Relaxed structures: Sn4SeS7

In a sheet of Sn4SeS7, every Sn atom was replaced by Ti, Ge or Hf. Each began in the structure of Sn4SeS7, and the atoms and the in-plane lattice relaxed within its symmetry.

A sheet of Sn4SeS7, relaxed in PBEsol (GPAW):
12
Lattice="7.3204 0 0 -3.6602 6.3397 0 0 0 16.1129" pbc="T T F"
S -0.003 2.112 6.516
S 3.663 2.112 6.516
S -1.83 5.283 6.511
S 1.83 5.286 6.516
Sn -1.83 3.179 7.984
Sn 1.83 3.17 7.984
Sn -3.653 6.335 7.984
Sn -0.008 6.335 7.984
S 1.83 1.055 9.449
S -0.002 4.227 9.449
S 3.662 4.227 9.449
Se 5.49 1.057 9.618

A sheet of Ti4SeS7, relaxed in PBEsol (GPAW):
12
Lattice="6.7206 0 0 -3.3603 5.8202 0 0 0 16.03" pbc="T T F"
S -0.007 1.936 6.517
S 3.367 1.936 6.517
S -1.68 4.85 6.498
S 1.68 4.858 6.517
Ti -1.68 2.929 7.919
Ti 1.68 2.91 7.939
Ti -3.344 5.811 7.919
Ti -0.016 5.811 7.919
S 1.68 0.975 9.359
S 0.004 3.878 9.359
S 3.356 3.878 9.359
Se 5.04 0.97 9.55

A sheet of Ge4SeS7, relaxed in PBEsol (GPAW):
12
Lattice="6.8338 0 0 -3.4169 5.9182 0 0 0 15.9397" pbc="T T F"
S -0.002 1.972 6.508
S 3.419 1.972 6.508
S -1.708 4.932 6.497
S 1.708 4.934 6.508
Ge -1.708 2.972 7.893
Ge 1.708 2.959 7.891
Ge -3.406 5.912 7.893
Ge -0.011 5.912 7.893
S 1.708 0.979 9.275
S -0.007 3.949 9.275
S 3.423 3.949 9.275
Se 5.125 0.986 9.439

A sheet of Ge4SeS7, held on the lattice of Sn4SeS7, relaxed in PBEsol (GPAW):
12
Lattice="7.3205 0 0 -3.6603 6.3397 0 0 0 16.1129" pbc="T T F"
S 0 2.113 6.671
S 3.66 2.113 6.671
S -1.83 5.283 6.661
S 1.83 5.283 6.671
Ge -1.83 3.191 7.991
Ge 1.83 3.17 7.969
Ge -3.642 6.329 7.991
Ge -0.018 6.329 7.991
S 1.83 1.049 9.296
S -0.007 4.23 9.296
S 3.667 4.23 9.296
Se 5.49 1.057 9.457
